Relaxed structures: GeSi7

In GeSi7, every Ge atom was replaced by C or Sn. Each began in the structure of GeSi7, and the atoms and the lattice relaxed within its symmetry.

CSi7 (P3m1), relaxed in r2SCAN (VASP):
{"group": "P3m1", "cell": {"a": 3.661, "c": 12.153}, "sites": [["C", "1a", 0, 0, 0.0884], ["Si", "1a", 0, 0, 0.4006], ["Si", "1a", 0, 0, 0.5932], ["Si", "1a", 0, 0, 0.9311], ["Si", "1b", "1/3", "2/3", 0.1351], ["Si", "1b", "1/3", "2/3", 0.3292], ["Si", "1c", "2/3", "1/3", 0.6646], ["Si", "1c", "2/3", "1/3", 0.8579]]}

CSi7 (P3m1), relaxed in PBEsol (GPAW):
{"group": "P3m1", "cell": {"a": 3.649, "c": 12.182}, "sites": [["C", "1a", 0, 0, 0.0897], ["Si", "1a", 0, 0, 0.4003], ["Si", "1a", 0, 0, 0.5924], ["Si", "1a", 0, 0, 0.9328], ["Si", "1b", "1/3", "2/3", 0.1339], ["Si", "1b", "1/3", "2/3", 0.3276], ["Si", "1c", "2/3", "1/3", 0.6655], ["Si", "1c", "2/3", "1/3", 0.8579]]}

SnSi7 (P3m1), relaxed in PBEsol (GPAW):
{"group": "P3m1", "cell": {"a": 3.924, "c": 12.969}, "sites": [["Si", "1a", 0, 0, 0.4119], ["Si", "1a", 0, 0, 0.5934], ["Si", "1a", 0, 0, 0.8918], ["Si", "1b", "1/3", "2/3", 0.1727], ["Si", "1b", "1/3", "2/3", 0.3542], ["Si", "1c", "2/3", "1/3", 0.6511], ["Si", "1c", "2/3", "1/3", 0.8344], ["Sn", "1a", 0, 0, 0.0907]]}

SnSi7 (P3m1), held on the lattice of GeSi7, relaxed in r2SCAN (VASP):
{"group": "P3m1", "cell": {"a": 3.855, "c": 12.672}, "sites": [["Si", "1a", 0, 0, 0.4116], ["Si", "1a", 0, 0, 0.5935], ["Si", "1a", 0, 0, 0.8915], ["Si", "1b", "1/3", "2/3", 0.1729], ["Si", "1b", "1/3", "2/3", 0.3545], ["Si", "1c", "2/3", "1/3", 0.6508], ["Si", "1c", "2/3", "1/3", 0.8347], ["Sn", "1a", 0, 0, 0.0904]]}

SnSi7 (P3m1), held on the lattice of GeSi7, relaxed in PBEsol (GPAW):
{"group": "P3m1", "cell": {"a": 3.858, "c": 12.673}, "sites": [["Si", "1a", 0, 0, 0.412], ["Si", "1a", 0, 0, 0.5942], ["Si", "1a", 0, 0, 0.8906], ["Si", "1b", "1/3", "2/3", 0.1735], ["Si", "1b", "1/3", "2/3", 0.3555], ["Si", "1c", "2/3", "1/3", 0.6505], ["Si", "1c", "2/3", "1/3", 0.8344], ["Sn", "1a", 0, 0, 0.0894]]}
